Computed properties of CoRh2 (Fm-3m)

This crystal was built from CoCu2 (Fm-3m; itself made from NiSi2 by substitution) by replacing Cu by Rh.

PBEsol: plane-wave DFT (GPAW), gave the structure
SevenNet-0: machine-learned potential, relaxed for itself
r2SCAN: meta-GGA DFT (VASP), at the PBEsol geometry
optB86b-vdW: plane-wave DFT (VASP), at the PBEsol geometry

Computing times, on virtual CPUs of a shared Intel Xeon server
Method | k-points | One run
PBEsol (GPAW) | 13×13×13 | 2.3 min on 2 CPUs
optB86b-vdW (VASP) | 13×13×13 | not given
r2SCAN (VASP) | 13×13×13 | not given
SevenNet-0 | n/a | under 1 s on 1 CPU
One run is the wall time to compute the 3-atom cell from scratch, at fixed geometry with those k-points, plus any analysis of its bands, orbitals and charges, which differs between methods.

The Fermi velocity is from interpolated bands, which at times puts it 10 to 20% too low. The density of states is a broadened average over interpolated bands, and can be 20% or more from the value at the Fermi level itself. The spins were started parallel, and another order may lie lower.

Cubic, Fm-3m (No. 225), with a = 5.595 Å
Co 4a (0, 0, 0)
Rh 8c (1/4, 1/4, 1/4)

At 0 K, SevenNet-0 finds it unstable, with imaginary vibration in a supercell of 24 atoms (down to 53i cm⁻¹). In PBEsol it is unstable against its elements.

Formation energy (eV/atom): PBEsol gives 0.516, SevenNet-0 gives 0.428
Spin moment per atom (μB): PBEsol gives 1.04, r2SCAN gives 1.40, optB86b-vdW gives 0.99
Volume per atom (Å³): PBEsol gives 14.60, SevenNet-0 gives 14.88
Bulk modulus (GPa): SevenNet-0 gives 151
Density of states at E_F (states/eV per atom): PBEsol gives 1.73, r2SCAN gives 0.99, optB86b-vdW gives 1.90
Mean Fermi velocity (10⁵ m/s): PBEsol gives 2.2, r2SCAN gives 3.7, optB86b-vdW gives 2.1

It has no band gap in PBEsol, and the states at the Fermi level are mainly Rh d and Co d.